Relaxed structures: HoOH

Films of HoOH with (110) faces were cut to different thicknesses. Each has the bulk's composition, and bare surfaces. The in-plane lattice was held at the bulk's, and all atoms relaxed.

The (110) surface of HoOH (F-43m), 3.7 Å film, spin-polarized, relaxed in PBEsol:
6
Lattice="5.2133 0 0 0 3.6864 0 0 0 14.8432" pbc="T T F"
H 1.314 0 6.318
O 3.812 0 6.609
Ho 2.694 1.843 6.75
Ho 0.088 0 8.093
O 1.206 1.843 8.234
H 3.92 1.843 8.525

The (110) surface of HoOH (F-43m), 3.7 Å film, spin-polarized, relaxed in r2SCAN:
6
Lattice="5.2535 0 0 0 3.7148 0 0 0 14.8432" pbc="T T F"
H 1.32 0 6.293
O 3.841 0 6.607
Ho 2.719 1.857 6.758
Ho 0.093 0 8.085
O 1.214 1.857 8.236
H 3.947 1.857 8.55

The (110) surface of HoOH (F-43m), 5.5 Å film, spin-polarized, relaxed in r2SCAN:
9
Lattice="5.2535 0 0 0 3.7148 0 0 0 16.6864" pbc="T T F"
H 1.33 0 6.203
Ho 2.693 1.857 6.607
O 3.834 0 6.654
Ho 5.242 0 8.343
O 1.355 1.857 8.343
H 3.956 1.857 8.343
O 3.834 0 10.032
Ho 2.693 1.857 10.079
H 1.33 0 10.484

The (110) surface of HoOH (F-43m), 9.2 Å film, spin-polarized, relaxed in PBEsol:
15
Lattice="5.2133 0 0 0 3.6864 0 0 0 20.3728" pbc="T T F"
H 1.292 0 6.302
O 3.789 0 6.643
Ho 2.664 1.843 6.647
Ho 0.007 0 8.296
O 1.324 1.843 8.338
H 3.922 1.843 8.366
H 1.322 0 10.186
O 3.943 0 10.186
Ho 2.625 1.843 10.186
O 1.324 1.843 12.034
H 3.922 1.843 12.007
Ho 0.007 0 12.077
O 3.789 0 13.73
Ho 2.664 1.843 13.726
H 1.292 0 14.071
